Computed properties of Ca3Cu3As2Sb (P-62m)

Ca3Cu3As2Sb was modelled from Ca3Ag3As2Sb (P-62m) by replacing Ag by Cu.

Method
Structure relaxed by r2SCAN in the program VASP. Also run on that structure: the hybrid HSEsol (VASP). Relaxed separately: PBEsol (VASP) and the machine-learned potential MACE-MPA-0.

Computing times, on virtual CPUs of a shared Intel Xeon server
Method | k-points | One run
r2SCAN (VASP) | 5×5×7 | 5.3 min on 2 CPUs
PBEsol (VASP) | 5×5×7 | 2 min on 1 CPU
LAK (VASP) | 5×5×7 | 15 min on 1 CPU
MS1 (VASP) | 5×5×7 | 3.7 min on 4 CPUs
HSEsol (VASP) | 3×3×4 | 4.4 min on 16 CPUs
HSE06 (VASP) | 6×6×8 | 38 min on 16 CPUs
MACE-MPA-0 | n/a | under 1 s on 1 CPU
One run is the wall time to compute the 9-atom cell from scratch, at fixed geometry with those k-points, plus any analysis of its bands, orbitals and charges, which differs between methods. HSE06 (VASP) takes its exact exchange from every second k-point along each axis.

Spin-orbit coupling is left out of the properties listed below, though the crystal holds Sb. HSEsol is HSE06's screened hybrid on PBEsol in place of PBE.

Structure
The crystal is hexagonal (P-62m). Its primitive cell in extended XYZ format, in Å:
9
Lattice="6.9338 0 0 -3.4669 6.0048 0 0 0 4.2859" pbc="T T T"
Ca 3.054 0 0
Ca 1.94 3.36 0
Ca -1.527 2.645 0
As 0 4.003 2.143
As 3.467 2.002 2.143
Cu 5.215 0 2.143
Cu 0.859 1.489 2.143
Cu -2.607 4.516 2.143
Sb 0 0 0

Stability
At 0 K, PBEsol finds no imaginary vibration at the zone centre.

Properties
Band gap (eV): r2SCAN gives 0.00, HSEsol gives 0.26, PBEsol gives 0.00
Formation energy (eV/atom): r2SCAN gives −0.813, PBEsol gives −0.724, MACE-MPA-0 gives −0.686
Volume per atom (Å³): r2SCAN gives 19.83, PBEsol gives 19.17, MACE-MPA-0 gives 20.10
Bulk modulus (GPa): r2SCAN gives 69, PBEsol gives 72, MACE-MPA-0 gives 62
Shear modulus (GPa): r2SCAN gives 45, PBEsol gives 46, MACE-MPA-0 gives 36
Debye temperature from elasticity (K): r2SCAN gives 350, PBEsol gives 354, MACE-MPA-0 gives 316
Highest TO phonon at Γ (cm⁻¹): PBEsol gives 275, MACE-MPA-0 gives 258

It has no band gap in r2SCAN.